Monoclinic W2Nb2STe7 from first principles

This crystal was derived from W2Mo2STe7 (Cm; itself made from MoTe2 by substitution) by replacing Mo by Nb.

How was it computed?
The geometry is from rev-vdW-DF2 (VASP, 450 eV cutoff) under symmetry constraints. Single-point runs followed with r2SCAN (VASP).

Computing times, on virtual CPUs of a shared server
Method | k-points | One run
rev-vdW-DF2 (VASP) | 9×5×9 | 4.5 min on 16 CPUs
r2SCAN (VASP) | 9×5×9 | 7.9 min on 12 CPUs
One run is the wall time to compute the 12-atom cell from scratch, at fixed geometry with those k-points, plus any analysis of its bands, orbitals and charges, which differs between methods.

The density of states is a broadened average over interpolated bands, and can be 20% or more from the value at the Fermi level itself. The orbitals' densities at the program's own Fermi level add up to more than the rev-vdW-DF2 density of states. Two such values in three are over 10% too low, and some by half. The formation energy's elemental references include the S8 molecule.

Where are the atoms?
The crystal is monoclinic (Cm). Its primitive cell in extended XYZ format, in Å:
12
Lattice="0 3.556 0 -1.2678 0 6.0298 14.1159 -1.778 -0.1652" pbc="T T T"
S 1.458 0 2.363
Nb 9.722 0 4.047
Nb 2.447 0 4.598
Te 8.046 1.778 2.731
Te 4.757 0 3.086
Te 11.793 1.778 3.509
Te 7.529 0 5.797
Te 0.451 1.778 5.418
Te 5.237 1.778 0.09
Te 12.286 0 0.51
W 3.055 1.778 1.818
W 10.307 1.778 1.221

What does the calculation predict?
Property | rev-vdW-DF2 | r2SCAN
Formation energy (eV/atom) | −0.326 | n/a
Volume per atom (Å³) | 25.16 | n/a
Density of states within 0.4 eV of E_F (states/eV per atom) | 0.52 | 0.47

It has no band gap in rev-vdW-DF2, and the states at the Fermi level are mainly W d, Nb d and Te p.